Trigonal Ba2ZrTiTe6 from first principles

Ba2ZrTiTe6 was derived from Ba2ZrTiS6 (P-3m1; itself made from BaTiS3 by substitution) by replacing S by Te.

Method
Structure relaxed by PBEsol in the program Quantum ESPRESSO. Relaxed separately: the machine-learned potential PET-OMAD-S.

Computing times, on virtual CPUs of a shared server
Method | k-points | One run
PBEsol (Quantum ESPRESSO) | 5×5×5 | 3.2 min on 8 CPUs
r2SCAN (VASP) | 5×5×5 | not given
PET-OMAD-S | n/a | under 1 s on 1 CPU
One run is the wall time to compute the 10-atom cell from scratch, at fixed geometry with those k-points, plus any analysis of its bands, orbitals and charges, which differs between methods.

A machine-learned potential finds that this structure, once disturbed, distorts and gains at least 23 meV per atom. The density of states is a broadened average over interpolated bands, and can be 20% or more from the value at the Fermi level itself.

Structure
The crystal is trigonal (P-3m1). Its primitive cell in JSON:
{"lattice_angstrom": [[0.0, -6.554, 3.784], [0.0, 6.554, 3.784], [-6.3656, 0.0, 0.0]], "species": ["Te", "Te", "Te", "Te", "Te", "Te", "Ti", "Zr", "Ba", "Ba"], "fractional": [[0.8229, 0.1771, 0.7385], [0.6457, 0.8229, 0.2615], [0.1771, 0.3543, 0.2615], [0.8229, 0.6457, 0.7385], [0.1771, 0.8229, 0.2615], [0.3543, 0.1771, 0.7385], [0.0, 0.0, 0.5], [0.0, 0.0, 0.0], [0.3333, 0.6667, 0.7525], [0.6667, 0.3333, 0.2475]]}

Properties
Formation energy (eV/atom): PBEsol gives −1.127, PET-OMAD-S gives −1.128
Volume per atom (Å³): PBEsol gives 31.57, PET-OMAD-S gives 31.42
Density of states at E_F (states/eV per atom): PBEsol gives 0.46

It has no band gap in PBEsol, and the states at the Fermi level are mainly Te p.

Stability
At 0 K, PET-OMAD-S finds it unstable, with imaginary vibration at the zone centre (down to 33i cm⁻¹).